Relaxed structures: Na2GaI3

In Na2GaI3, every Ga atom was replaced by Al or In. Each began in the structure of Na2GaI3, and the atoms and the lattice relaxed within its symmetry.

Na2GaI3 (Immm), relaxed in WC (GPAW):
{"group": "Immm", "cell": {"a": 4.549, "b": 6.421, "c": 13.651}, "sites": [["Ga", "2a", 0, 0, 0], ["I", "2d", 0, 0.5, 0], ["I", "4j", 0, 0.5, 0.3318], ["Na", "4i", 0, 0, 0.334]]}

Na2GaI3 (Immm), relaxed in SCAN (GPAW):
{"group": "Immm", "cell": {"a": 4.587, "b": 6.498, "c": 13.825}, "sites": [["Ga", "2a", 0, 0, 0], ["I", "2d", 0, 0.5, 0], ["I", "4j", 0, 0.5, 0.3285], ["Na", "4i", 0, 0, 0.3346]]}

Na2GaI3 (Immm), relaxed in LDA (CP2K):
{"group": "Immm", "cell": {"a": 4.481, "b": 6.326, "c": 13.426}, "sites": [["Ga", "2a", 0, 0, 0], ["I", "2d", 0, 0.5, 0], ["I", "4j", 0, 0.5, 0.3306], ["Na", "4i", 0, 0, 0.3335]]}

Na2AlI3 (Immm), relaxed in PBEsol (our DFT code):
{"group": "Immm", "cell": {"a": 4.562, "b": 6.436, "c": 13.672}, "sites": [["Al", "2a", 0, 0, 0], ["I", "2d", 0, 0.5, 0], ["I", "4j", 0, 0.5, 0.3304], ["Na", "4i", 0, 0, 0.3342]]}

Na2AlI3 (Immm), relaxed in WC (GPAW):
{"group": "Immm", "cell": {"a": 4.57, "b": 6.447, "c": 13.694}, "sites": [["Al", "2a", 0, 0, 0], ["I", "2d", 0, 0.5, 0], ["I", "4j", 0, 0.5, 0.3305], ["Na", "4i", 0, 0, 0.3342]]}

Na2AlI3 (Immm), relaxed in SCAN (GPAW):
{"group": "Immm", "cell": {"a": 4.597, "b": 6.51, "c": 13.861}, "sites": [["Al", "2a", 0, 0, 0], ["I", "2d", 0, 0.5, 0], ["I", "4j", 0, 0.5, 0.3277], ["Na", "4i", 0, 0, 0.3347]]}

Na2AlI3 (Immm), relaxed in LDA (CP2K):
{"group": "Immm", "cell": {"a": 4.5, "b": 6.354, "c": 13.47}, "sites": [["Al", "2a", 0, 0, 0], ["I", "2d", 0, 0.5, 0], ["I", "4j", 0, 0.5, 0.3292], ["Na", "4i", 0, 0, 0.3339]]}

Na2InI3 (Immm), relaxed in PBEsol (our DFT code):
{"group": "Immm", "cell": {"a": 4.596, "b": 6.627, "c": 14.002}, "sites": [["I", "2d", 0, 0.5, 0], ["I", "4j", 0, 0.5, 0.3215], ["In", "2a", 0, 0, 0], ["Na", "4i", 0, 0, 0.3354]]}

Na2InI3 (Immm), relaxed in WC (GPAW):
{"group": "Immm", "cell": {"a": 4.601, "b": 6.627, "c": 14.005}, "sites": [["I", "2d", 0, 0.5, 0], ["I", "4j", 0, 0.5, 0.3221], ["In", "2a", 0, 0, 0], ["Na", "4i", 0, 0, 0.3354]]}

Na2InI3 (Immm), relaxed in SCAN (GPAW):
{"group": "Immm", "cell": {"a": 4.627, "b": 6.705, "c": 14.185}, "sites": [["I", "2d", 0, 0.5, 0], ["I", "4j", 0, 0.5, 0.3192], ["In", "2a", 0, 0, 0], ["Na", "4i", 0, 0, 0.3355]]}

Na2InI3 (Immm), relaxed in LDA (CP2K):
{"group": "Immm", "cell": {"a": 4.524, "b": 6.525, "c": 13.78}, "sites": [["I", "2d", 0, 0.5, 0], ["I", "4j", 0, 0.5, 0.3212], ["In", "2a", 0, 0, 0], ["Na", "4i", 0, 0, 0.3354]]}
